Trigonal Y3Tl2Zn from first principles

Y3Tl2Zn was derived from YTl (Pm-3m) by replacing 33.3% of the Tl by Zn in an ordered pattern.

Method
PBEsol: plane-wave DFT (VASP), gave the structure
PET-OMAD-S: machine-learned potential, relaxed for itself
LDA: plane-wave DFT (ABINIT), relaxed for itself

Computing times, on virtual CPUs of a shared Intel Xeon server
Method | k-points | One run
PBEsol (VASP) | 8×8×6 | not given
LDA (ABINIT) | 8×8×6 | 4.3 min on 16 CPUs
PET-OMAD-S | n/a | under 1 s on 1 CPU
One run is the wall time to compute the 6-atom cell from scratch, at fixed geometry with those k-points, plus any analysis of its bands, orbitals and charges, which differs between methods.

The density of states is a broadened average over interpolated bands, and can be 20% or more from the value at the Fermi level itself.

Structure
The crystal is trigonal (P-3m1). Its primitive cell in fractional coordinates:
a, b, c = 5.187, 5.187, 6.377 Å; α, β, γ = 90°, 90°, 60°
Y 0.3333 0.3333 0.8383
Y 0.6667 0.6667 0.1617
Y 0 0 0.5
Zn 0 0 0
Tl 0.3333 0.3333 0.3248
Tl 0.6667 0.6667 0.6752

Stability
At 0 K, PET-OMAD-S finds no imaginary vibration in a supercell of 48 atoms. Its PBEsol energy of mixing from YTl and YZn in the Pm-3m structure is +5 meV/atom.

Properties
Formation energy (eV/atom): PBEsol gives −0.421, PET-OMAD-S gives −0.435, LDA gives −0.452
Volume per atom (Å³): PBEsol gives 24.76, PET-OMAD-S gives 24.70, LDA gives 23.93
Bulk modulus (GPa): PET-OMAD-S gives 61
Density of states within 0.4 eV of E_F (states/eV per atom): PBEsol gives 0.68, LDA gives 0.68

It has no band gap in PBEsol, and the states at the Fermi level are mainly Y d.